Relaxed structures: MgZnCu

A uniaxial stress strained MgZnCu along [100]. Positive strain is tensile. Indices refer to the conventional cell of the ordered crystal (Imma). On the cubic axes of the simpler crystal in which Cu and Zn aren't told apart, [100] is of the type <110>. The atoms and the rest of the lattice relaxed, so that the only stress is the imposed one.

MgZnCu (Imma), relaxed in LDA (Quantum ESPRESSO) (doubtful):
{"group": "Imma", "cell": {"a": 4.91, "b": 4.958, "c": 6.913}, "sites": [["Cu", "4a", 0, 0, 0], ["Mg", "4e", 0, 0.25, 0.6281], ["Zn", "4c", 0.25, 0.25, 0.25]]}

MgZnCu (Imma), +1.2% uniaxial strain along [100], relaxed in LDA (Quantum ESPRESSO) (doubtful):
{"group": "Imma", "cell": {"a": 4.955, "b": 4.969, "c": 6.885}, "sites": [["Cu", "4d", 0.25, 0.25, 0.75], ["Mg", "4e", 0, 0.25, 0.3789], ["Zn", "4a", 0, 0, 0]]}

MgZnCu (Imma), +2.4% uniaxial strain along [100], relaxed in LDA (Quantum ESPRESSO) (doubtful):
{"group": "Imma", "cell": {"a": 4.95, "b": 5.028, "c": 6.853}, "sites": [["Cu", "4d", 0.25, 0.25, 0.75], ["Mg", "4e", 0, 0.25, 0.3798], ["Zn", "4a", 0, 0, 0]]}

MgZnCu (Imma), +3.6% uniaxial strain along [100], relaxed in LDA (Quantum ESPRESSO) (doubtful):
{"group": "Imma", "cell": {"a": 4.945, "b": 5.087, "c": 6.815}, "sites": [["Cu", "4d", 0.25, 0.25, 0.75], ["Mg", "4e", 0, 0.25, 0.3807], ["Zn", "4a", 0, 0, 0]]}

MgZnCu (Imma), +3.6% uniaxial strain along [100], other dimensions held, relaxed in LDA (Quantum ESPRESSO) (doubtful):
{"group": "Imma", "cell": {"a": 4.959, "b": 5.087, "c": 6.913}, "sites": [["Cu", "4d", 0.25, 0.25, 0.75], ["Mg", "4e", 0, 0.25, 0.3804], ["Zn", "4a", 0, 0, 0]]}
